Relaxed structures: Sr2HfZrO6

In Sr2HfZrO6 at 3 GPa, every Sr atom was replaced by Ca or Ba. Each began in the structure of Sr2HfZrO6, and the atoms and the lattice relaxed at 3 GPa within its symmetry.

Sr2HfZrO6 (Fm-3m), at 3 GPa, relaxed in PBEsol (GPAW):
{"group": "Fm-3m", "cell": {"a": 8.192}, "sites": [["Hf", "4a", 0, 0, 0], ["O", "24e", 0, 0, 0.2499], ["Sr", "8c", 0.25, 0.25, 0.25], ["Zr", "4b", 0, 0, 0.5]]}

Sr2HfZrO6 (Fm-3m), at 3 GPa, relaxed in LAK (VASP):
{"group": "Fm-3m", "cell": {"a": 8.257}, "sites": [["Hf", "4a", 0, 0, 0], ["O", "24e", 0, 0, 0.2485], ["Sr", "8c", 0.25, 0.25, 0.25], ["Zr", "4b", 0, 0, 0.5]]}

Ca2HfZrO6 (Fm-3m), at 3 GPa, relaxed in r2SCAN (VASP):
{"group": "Fm-3m", "cell": {"a": 8.139}, "sites": [["Ca", "8c", 0.25, 0.25, 0.25], ["Hf", "4a", 0, 0, 0], ["O", "24e", 0, 0, 0.2487], ["Zr", "4b", 0, 0, 0.5]]}

Ca2HfZrO6 (Fm-3m), at 3 GPa, relaxed in PBEsol (GPAW):
{"group": "Fm-3m", "cell": {"a": 8.128}, "sites": [["Ca", "8c", 0.25, 0.25, 0.25], ["Hf", "4a", 0, 0, 0], ["O", "24e", 0, 0, 0.2499], ["Zr", "4b", 0, 0, 0.5]]}

Ca2HfZrO6 (Fm-3m), at 3 GPa, relaxed in LDA (VASP):
{"group": "Fm-3m", "cell": {"a": 8.059}, "sites": [["Ca", "8c", 0.25, 0.25, 0.25], ["Hf", "4a", 0, 0, 0], ["O", "24e", 0, 0, 0.2489], ["Zr", "4b", 0, 0, 0.5]]}

Ca2HfZrO6 (Fm-3m), at 3 GPa, relaxed in LAK (VASP):
{"group": "Fm-3m", "cell": {"a": 8.181}, "sites": [["Ca", "8c", 0.25, 0.25, 0.25], ["Hf", "4a", 0, 0, 0], ["O", "24e", 0, 0, 0.2486], ["Zr", "4b", 0, 0, 0.5]]}

Ba2HfZrO6 (Fm-3m), at 3 GPa, relaxed in r2SCAN (VASP):
{"group": "Fm-3m", "cell": {"a": 8.322}, "sites": [["Ba", "8c", 0.25, 0.25, 0.25], ["Hf", "4a", 0, 0, 0], ["O", "24e", 0, 0, 0.2486], ["Zr", "4b", 0, 0, 0.5]]}

Ba2HfZrO6 (Fm-3m), at 3 GPa, relaxed in PBEsol (GPAW):
{"group": "Fm-3m", "cell": {"a": 8.3}, "sites": [["Ba", "8c", 0.25, 0.25, 0.25], ["Hf", "4a", 0, 0, 0], ["O", "24e", 0, 0, 0.2498], ["Zr", "4b", 0, 0, 0.5]]}

Ba2HfZrO6 (Fm-3m), at 3 GPa, relaxed in LDA (VASP):
{"group": "Fm-3m", "cell": {"a": 8.225}, "sites": [["Ba", "8c", 0.25, 0.25, 0.25], ["Hf", "4a", 0, 0, 0], ["O", "24e", 0, 0, 0.2488], ["Zr", "4b", 0, 0, 0.5]]}

Ba2HfZrO6 (Fm-3m), at 3 GPa, relaxed in LAK (VASP):
{"group": "Fm-3m", "cell": {"a": 8.386}, "sites": [["Ba", "8c", 0.25, 0.25, 0.25], ["Hf", "4a", 0, 0, 0], ["O", "24e", 0, 0, 0.2484], ["Zr", "4b", 0, 0, 0.5]]}
